Crystal record: MoWTi2O8 (C222)

This crystal was built from WTiO4 (I-4m2; itself made from TiO2 by substitution) by replacing 50% of the W by Mo in an ordered pattern.

We optimised the atoms and lattice with plane-wave PBEsol in GPAW, keeping the symmetry. For comparison we relaxed it with the machine-learned potential MACE-MPA-0.

Computing times, on virtual CPUs of a shared server
Method | k-points | One run
PBEsol (GPAW) | 7×7×6 | 4 min on 8 CPUs
MACE-MPA-0 | n/a | under 1 s on 1 CPU
One run is the wall time to compute the 12-atom cell from scratch, at fixed geometry with those k-points, plus any analysis of its bands, orbitals and charges, which differs between methods.

A machine-learned potential finds that this structure, once disturbed, distorts and gains at least 9 meV per atom. The density of states is a broadened average over interpolated bands, and can be 20% or more from the value at the Fermi level itself. The orbitals' densities at the program's own Fermi level add up to more than the PBEsol density of states. Two such values in three are over 10% too low, and some by half.

data_MoWTi2O8
_symmetry_space_group_name_H-M 'C222'
_symmetry_Int_Tables_number 21
_cell_length_a 5.521
_cell_length_b 8.561
_cell_length_c 5.53
_cell_angle_alpha 90
_cell_angle_beta 90
_cell_angle_gamma 90
loop_
_atom_site_label
_atom_site_fract_x
_atom_site_fract_y
_atom_site_fract_z
O1 0.252 0.0081 0.7459
O2 0 0.2464 0
O3 0 0.2703 0.5
Ti1 0.25 0.75 0.2338
Mo1 0 0 0
W1 0 0.5 0.5

Method | Formation energy (eV/atom) | Volume per atom (Å³) | Density of states within 0.4 eV of E_F (states/eV per atom)
PBEsol | −2.459 | 10.89 | 0.31
MACE-MPA-0 | n/a | 12.92 | n/a

It has no band gap in PBEsol, and the states at the Fermi level are mainly Mo d and Ti d.

At 0 K, MACE-MPA-0 finds it unstable, with imaginary vibration at the zone centre (down to 115i cm⁻¹).